Relaxed structures: Fe3Ni5

Hydrostatic pressure was applied to Fe3Ni5. The atoms and the lattice relaxed at each pressure.

Fe3Ni5 (R-3m), spin-polarized, relaxed in r2SCAN:
{"group": "R-3m", "cell": {"a": 2.498, "c": 48.968}, "sites": [["Fe", "3a", 0, 0, 0], ["Fe", "6c", 0, 0, 0.1246], ["Ni", "3b", 0, 0, 0.5], ["Ni", "6c", 0, 0, 0.2502], ["Ni", "6c", 0, 0, 0.3749]]}

Fe3Ni5 (R-3m), at 2.5 GPa, spin-polarized, relaxed in r2SCAN:
{"group": "R-3m", "cell": {"a": 2.487, "c": 48.776}, "sites": [["Fe", "3a", 0, 0, 0], ["Fe", "6c", 0, 0, 0.1246], ["Ni", "3b", 0, 0, 0.5], ["Ni", "6c", 0, 0, 0.2502], ["Ni", "6c", 0, 0, 0.3749]]}

Fe3Ni5 (R-3m), at 5 GPa, spin-polarized, relaxed in r2SCAN:
{"group": "R-3m", "cell": {"a": 2.477, "c": 48.601}, "sites": [["Fe", "3a", 0, 0, 0], ["Fe", "6c", 0, 0, 0.1246], ["Ni", "3b", 0, 0, 0.5], ["Ni", "6c", 0, 0, 0.2502], ["Ni", "6c", 0, 0, 0.3749]]}

Fe3Ni5 (R-3m), at 5 GPa, spin-polarized, relaxed in PBEsol:
{"group": "R-3m", "cell": {"a": 2.448, "c": 48.23}, "sites": [["Fe", "3a", 0, 0, 0], ["Fe", "6c", 0, 0, 0.1247], ["Ni", "3b", 0, 0, 0.5], ["Ni", "6c", 0, 0, 0.25], ["Ni", "6c", 0, 0, 0.3748]]}

Fe3Ni5 (R-3m), at 7.5 GPa, spin-polarized, relaxed in r2SCAN:
{"group": "R-3m", "cell": {"a": 2.468, "c": 48.437}, "sites": [["Fe", "3a", 0, 0, 0], ["Fe", "6c", 0, 0, 0.1246], ["Ni", "3b", 0, 0, 0.5], ["Ni", "6c", 0, 0, 0.2502], ["Ni", "6c", 0, 0, 0.3749]]}

Fe3Ni5 (R-3m), at 7.5 GPa, spin-polarized, relaxed in PBEsol:
{"group": "R-3m", "cell": {"a": 2.438, "c": 48.075}, "sites": [["Fe", "3a", 0, 0, 0], ["Fe", "6c", 0, 0, 0.1247], ["Ni", "3b", 0, 0, 0.5], ["Ni", "6c", 0, 0, 0.25], ["Ni", "6c", 0, 0, 0.3748]]}
